Relaxed structures: Ga2S2Te

Biaxial strain was applied to Ga2S2Te in the (110) plane. Positive strain is tensile. The atoms and the rest of the lattice relaxed, so that the only stress is the imposed one.

Ga2S2Te (I41md), -1% biaxial strain in the (110) plane, relaxed in HSE06 (VASP):
{"group": "Fdd2", "cell": {"a": 9.997, "b": 10.179, "c": 10.15}, "sites": [["Ga", "16b", 0.1109, 0.3888, 0.75], ["S", "16b", 0.1214, 0.1176, 0.2761], ["Te", "8a", 0, 0, 0.6594]]}

Ga2S2Te (I41md), -1% biaxial strain in the (110) plane, relaxed in PBEsol (VASP):
{"group": "Fdd2", "cell": {"a": 9.88, "b": 10.048, "c": 9.988}, "sites": [["Ga", "16b", 0.1111, 0.3886, 0.7502], ["S", "16b", 0.1239, 0.1201, 0.2727], ["Te", "8a", 0, 0, 0.6658]]}

Ga2S2Te (I41md), -1% biaxial strain in the (110) plane, relaxed in r2SCAN (VASP):
{"group": "Fdd2", "cell": {"a": 9.976, "b": 10.154, "c": 10.109}, "sites": [["Ga", "16b", 0.1108, 0.3888, 0.7501], ["S", "16b", 0.1222, 0.1184, 0.2752], ["Te", "8a", 0, 0, 0.661]]}

Ga2S2Te (I41md), -2% biaxial strain in the (110) plane, relaxed in HSE06 (VASP):
{"group": "Fdd2", "cell": {"a": 9.896, "b": 10.252, "c": 10.048}, "sites": [["Ga", "16b", 0.1108, 0.1112, 0.2497], ["S", "16b", 0.1235, 0.384, 0.7253], ["Te", "8a", 0, 0, 0.8385]]}

Ga2S2Te (I41md), -2% biaxial strain in the (110) plane, relaxed in PBEsol (VASP):
{"group": "Fdd2", "cell": {"a": 9.78, "b": 10.122, "c": 9.887}, "sites": [["Ga", "16b", 0.111, 0.3885, 0.7505], ["S", "16b", 0.124, 0.3683, 0.5214], ["Te", "8a", 0, 0, 0.6679]]}

Ga2S2Te (I41md), -2% biaxial strain in the (110) plane, relaxed in r2SCAN (VASP):
{"group": "Fdd2", "cell": {"a": 9.876, "b": 10.228, "c": 10.007}, "sites": [["Ga", "16b", 0.1107, 0.1112, 0.2496], ["S", "16b", 0.1241, 0.3833, 0.7261], ["Te", "8a", 0, 0, 0.837]]}

Ga2S2Te (I41md), -3% biaxial strain in the (110) plane, relaxed in HSE06 (VASP):
{"group": "Fdd2", "cell": {"a": 9.795, "b": 10.328, "c": 9.945}, "sites": [["Ga", "16b", 0.1107, 0.1112, 0.2494], ["S", "16b", 0.1245, 0.1357, 0.4766], ["Te", "8a", 0, 0, 0.8364]]}

Ga2S2Te (I41md), -3% biaxial strain in the (110) plane, relaxed in PBEsol (VASP):
{"group": "Fdd2", "cell": {"a": 9.68, "b": 10.194, "c": 9.786}, "sites": [["Ga", "16b", 0.1108, 0.1117, 0.2492], ["S", "16b", 0.1217, 0.1336, 0.4801], ["Te", "8a", 0, 0, 0.8299]]}

Ga2S2Te (I41md), -3% biaxial strain in the (110) plane, relaxed in r2SCAN (VASP):
{"group": "Fdd2", "cell": {"a": 9.775, "b": 10.305, "c": 9.905}, "sites": [["Ga", "16b", 0.1105, 0.3887, 0.7507], ["S", "16b", 0.1237, 0.3649, 0.5226], ["Te", "8a", 0, 0, 0.665]]}

Ga2S2Te (I41md), -3% biaxial strain in the (110) plane, other dimensions held, relaxed in HSE06 (VASP):
{"group": "Fdd2", "cell": {"a": 9.795, "b": 10.098, "c": 9.945}, "sites": [["Ga", "16b", 0.1112, 0.1114, 0.2498], ["S", "16b", 0.1247, 0.3818, 0.727], ["Te", "8a", 0, 0, 0.8348]]}

Ga2S2Te (I41md), -3% biaxial strain in the (110) plane, other dimensions held, relaxed in PBEsol (VASP):
{"group": "Fdd2", "cell": {"a": 9.68, "b": 9.98, "c": 9.786}, "sites": [["Ga", "16b", 0.1114, 0.1117, 0.2497], ["S", "16b", 0.1228, 0.1297, 0.4804], ["Te", "8a", 0, 0, 0.8282]]}

Ga2S2Te (I41md), -3% biaxial strain in the (110) plane, other dimensions held, relaxed in r2SCAN (VASP):
{"group": "Fdd2", "cell": {"a": 9.775, "b": 10.077, "c": 9.905}, "sites": [["Ga", "16b", 0.1109, 0.3885, 0.7503], ["S", "16b", 0.1245, 0.3687, 0.5222], ["Te", "8a", 0, 0, 0.6666]]}
